Relaxed structures: SiSn

Biaxial strain was applied to SiSn in the (11-20) plane. Positive strain is tensile. The atoms and the rest of the lattice relaxed, so that the only stress is the imposed one.

SiSn (P3m1), -2% biaxial strain in the (11-20) plane, relaxed in PBEsol (VASP):
{"group": "Cm", "cell": {"a": 7.138, "b": 4.28, "c": 10.283, "beta": 90.0}, "sites": [["Si", "2a", 0.3333, 0, 0.1666], ["Si", "2a", 0.3333, 0, 0.9401], ["Si", "2a", 0.496, 0.5, 0.2233], ["Sn", "2a", 0.003, 0, 0.4721], ["Sn", "2a", 0.1631, 0.5, 0.5893], ["Sn", "2a", 0.1713, 0.5, 0.8586]]}

SiSn (P3m1), -1% biaxial strain in the (11-20) plane, relaxed in PBEsol (VASP):
{"group": "Cm", "cell": {"a": 7.21, "b": 4.241, "c": 10.388, "beta": 90.0}, "sites": [["Si", "2a", 0.3331, 0, 0.9406], ["Si", "2a", 0.3335, 0, 0.1659], ["Si", "2a", 0.4983, 0.5, 0.224], ["Sn", "2a", 0.0015, 0, 0.4717], ["Sn", "2a", 0.1651, 0.5, 0.5897], ["Sn", "2a", 0.1686, 0.5, 0.858]]}

SiSn (P3m1), +1% biaxial strain in the (11-20) plane, relaxed in PBEsol (VASP):
{"group": "Cm", "cell": {"a": 7.356, "b": 4.173, "c": 10.597, "beta": 90.0}, "sites": [["Si", "2a", 0.1661, 0.5, 0.0584], ["Si", "2a", 0.1667, 0.5, 0.8354], ["Si", "2a", 0.4987, 0.5, 0.7745], ["Sn", "2a", 0.0017, 0, 0.5288], ["Sn", "2a", 0.3323, 0, 0.4099], ["Sn", "2a", 0.3346, 0, 0.1428]]}

SiSn (P3m1), +2% biaxial strain in the (11-20) plane, relaxed in PBEsol (VASP):
{"group": "Cm", "cell": {"a": 7.429, "b": 4.145, "c": 10.702, "beta": 90.0}, "sites": [["Si", "2a", 0.1656, 0.5, 0.0579], ["Si", "2a", 0.1666, 0.5, 0.836], ["Si", "2a", 0.4979, 0.5, 0.7741], ["Sn", "2a", 0.003, 0, 0.5292], ["Sn", "2a", 0.3312, 0, 0.4098], ["Sn", "2a", 0.3357, 0, 0.143]]}

SiSn (P3m1), +2% biaxial strain in the (11-20) plane, other dimensions held, relaxed in PBEsol (VASP):
{"group": "Cm", "cell": {"a": 7.429, "b": 4.205, "c": 10.702, "beta": 90.0}, "sites": [["Si", "2a", 0.166, 0.5, 0.0584], ["Si", "2a", 0.1666, 0.5, 0.8361], ["Si", "2a", 0.4989, 0.5, 0.7739], ["Sn", "2a", 0.0017, 0, 0.5283], ["Sn", "2a", 0.3321, 0, 0.4105], ["Sn", "2a", 0.3346, 0, 0.1429]]}
